Relaxed structures: HfTi2VO8

One point defect at a time was put into HfTi2VO8: O vacancy (site 6 of 8); O vacancy (site 8 of 8). The perfect cell has 24 atoms. Its lattice was held, and the atoms relaxed.

HfTi2VO8 (Pm), spin-polarized, relaxed in r2SCAN (VASP):
{"group": "Pm", "cell": {"a": 6.022, "b": 3.792, "c": 9.034, "beta": 91.51}, "sites": [["Hf", "1b", 0.0002, 0.5, 0.6394], ["O", "1a", 0.2388, 0, 0.2327], ["O", "1a", 0.4746, 0, 0.9178], ["O", "1a", 0.7463, 0, 0.2513], ["O", "1a", 0.9407, 0, 0.5737], ["O", "1b", 0.0376, 0.5, 0.4097], ["O", "1b", 0.2799, 0.5, 0.7394], ["O", "1b", 0.5099, 0.5, 0.0842], ["O", "1b", 0.7673, 0.5, 0.7936], ["Ti", "1a", 0.0007, 0, 0.3544], ["Ti", "1a", 0.4917, 0, 0.1317], ["V", "1b", 0.5122, 0.5, 0.8722]]}

A neutral O vacancy (site 6 of 8) in HfTi2VO8 (Pm), 24-atom cell, spin-polarized, relaxed in r2SCAN (VASP):
23
Lattice="-6.0212 3.7923 0.0785 6.0212 3.7923 -0.0785 0.1197 -3.7923 -9.0328" pbc="T T T"
O -2.715 0 -8.272
O 3.303 0 -8.349
V -2.952 1.912 -7.851
V 3.069 1.88 -7.929
O 1.558 -1.881 -7.139
O 1.558 1.881 -7.139
O 4.485 1.868 -6.779
O -1.536 1.925 -6.7
Hf 0.111 -1.912 -5.761
Hf 0.111 1.912 -5.761
O 0.387 0 -5.179
O 0.519 3.792 -5.168
O -0.104 1.913 -3.667
O -0.104 5.672 -3.667
Ti 0.016 0 -3.207
Ti 0.002 3.792 -3.189
O 1.517 0 -2.272
O 4.478 3.792 -2.325
O -1.376 3.792 -1.974
Ti 3.037 3.792 -1.241
Ti -2.976 3.792 -1.143
O -3.213 1.881 -0.756
O 2.808 1.912 -0.835

A neutral O vacancy (site 6 of 8) in HfTi2VO8 (Pm), 24-atom cell, spin-polarized, relaxed in PBEsol (Quantum ESPRESSO):
23
Lattice="-6.0116 3.7741 0.0824 6.0116 3.7741 -0.0824 0.1249 -3.7741 -9.0664" pbc="T T T"
O 3.27 0 -8.428
O -2.715 0 -8.329
V 3.1 1.868 -7.979
V -2.912 1.906 -7.897
O 1.633 -1.872 -7.1
O 1.633 1.872 -7.1
O 4.529 1.841 -6.87
O -1.483 1.933 -6.787
Hf 0.14 -1.909 -5.772
Hf 0.14 1.909 -5.772
O 0.38 0 -5.164
O 0.56 3.774 -5.135
O -0.129 1.91 -3.667
O -0.129 5.638 -3.667
Ti -0.019 0 -3.203
Ti 0.01 3.774 -3.176
O 1.465 0 -2.251
O 4.419 3.774 -2.338
O -1.402 3.774 -2.017
Ti 2.976 3.774 -1.277
Ti -2.991 3.774 -1.159
O -3.23 1.87 -0.767
O 2.782 1.904 -0.85

A neutral O vacancy (site 8 of 8) in HfTi2VO8 (Pm), 24-atom cell, spin-polarized, relaxed in r2SCAN (VASP):
23
Lattice="-6.0212 3.7923 0.0785 6.0212 3.7923 -0.0785 0.1197 -3.7923 -9.0328" pbc="T T T"
O -2.673 0 -8.251
O 3.088 0 -8.326
V 3.047 1.905 -7.904
V -2.974 1.887 -7.826
O -4.452 1.715 -6.954
O 1.569 2.077 -7.033
O 4.483 1.769 -6.808
O -1.538 2.023 -6.73
Hf 0.069 -1.962 -5.749
Hf 0.069 1.962 -5.749
O 0.257 0 -5.236
O -0.101 1.935 -3.715
O -0.101 5.65 -3.715
Ti 0.026 0 -3.235
Ti 0.021 3.792 -3.182
O 1.631 3.792 -2.37
O 1.529 0 -2.305
O 4.606 3.792 -2.197
O -1.49 3.792 -2.13
Ti 3.053 3.792 -1.252
Ti -2.97 3.792 -1.155
O 2.941 1.897 -0.782
O -3.08 1.896 -0.703

A neutral O vacancy (site 8 of 8) in HfTi2VO8 (Pm), 24-atom cell, spin-polarized, relaxed in PBEsol (Quantum ESPRESSO):
23
Lattice="-6.0116 3.7741 0.0824 6.0116 3.7741 -0.0824 0.1249 -3.7741 -9.0664" pbc="T T T"
O 3.048 0 -8.373
O -2.717 0 -8.296
V -2.934 1.881 -7.859
V 3.077 1.893 -7.941
O 1.64 2.056 -6.98
O -4.372 1.718 -6.898
O 4.518 1.751 -6.903
O -1.494 2.023 -6.82
Hf 0.096 -1.968 -5.767
Hf 0.096 1.968 -5.767
O 0.212 0 -5.241
O -0.087 1.933 -3.721
O -0.087 5.615 -3.721
Ti 0.006 0 -3.256
Ti -0.001 3.774 -3.181
O 1.496 0 -2.297
O 1.588 3.774 -2.336
O 4.559 3.774 -2.254
O -1.526 3.774 -2.168
Ti 3.033 3.774 -1.264
Ti -2.992 3.774 -1.169
O 2.956 1.888 -0.782
O -3.056 1.886 -0.7
